Trigonal Hf3ZrC2 from first principles

The starting structure is a calculated one from the Alexandria database (agm005698309).

VASP relaxed the cell in r2SCAN, with PBE PAW potentials (C, Zr_sv, Hf_pv), a 520 eV cutoff, Gaussian smearing of 0.1 eV. A copy was also relaxed with PBEsol (GPAW) and the machine-learned potential PET-MAD-S 1.6.

Computing times, on virtual CPUs of a shared Intel Xeon server
Method | k-points | One run
r2SCAN (VASP) | 6×6×6 | not given
r2SCAN (GPAW) | 6×6×6 | 5.5 min on 8 CPUs
PBEsol (GPAW) | 6×6×6 | 3.8 min on 4 CPUs
OFR2 (VASP) | 6×6×6 | not given
PET-MAD-S 1.6 | n/a | under 1 s on 1 CPU
One run is the wall time to compute the 12-atom cell from scratch, at fixed geometry with those k-points, plus any analysis of its bands, orbitals and charges, which differs between methods.

The formation energy's elemental references include diamond-cubic C. The density of states is a broadened average over interpolated bands, and can be 20% or more from the value at the Fermi level itself.

The crystal is trigonal (R-3m). Its primitive cell in extended XYZ format, in Å:
12
Lattice="3.293 1.9012 5.274 -3.293 1.9012 5.274 0 -3.8025 5.274" pbc="T T T"
C 0 0 0
C 0 1.901 5.274
C -1.647 -0.951 5.274
C 1.647 -0.951 5.274
Zr 0 0 3.975
Zr 0 0 11.847
Hf 1.635 -0.944 9.322
Hf -1.635 0.944 6.499
Hf 0 1.888 9.322
Hf 0 -1.888 6.499
Hf -1.635 -0.944 9.322
Hf 1.635 0.944 6.499

At 0 K, PET-MAD-S 1.6 finds no imaginary vibration at the zone centre.

Property | r2SCAN | PBEsol | PET-MAD-S 1.6
Formation energy (eV/atom) | −0.793 | −0.703 | −0.731
Volume per atom (Å³) | 16.51 | 16.18 | 16.66
Bulk modulus (GPa) | n/a | n/a | 106
Density of states within 0.4 eV of E_F (states/eV per atom) | 0.53 | 0.53 | n/a

It has no band gap in r2SCAN, and the states at the Fermi level are mainly Hf d and Zr d.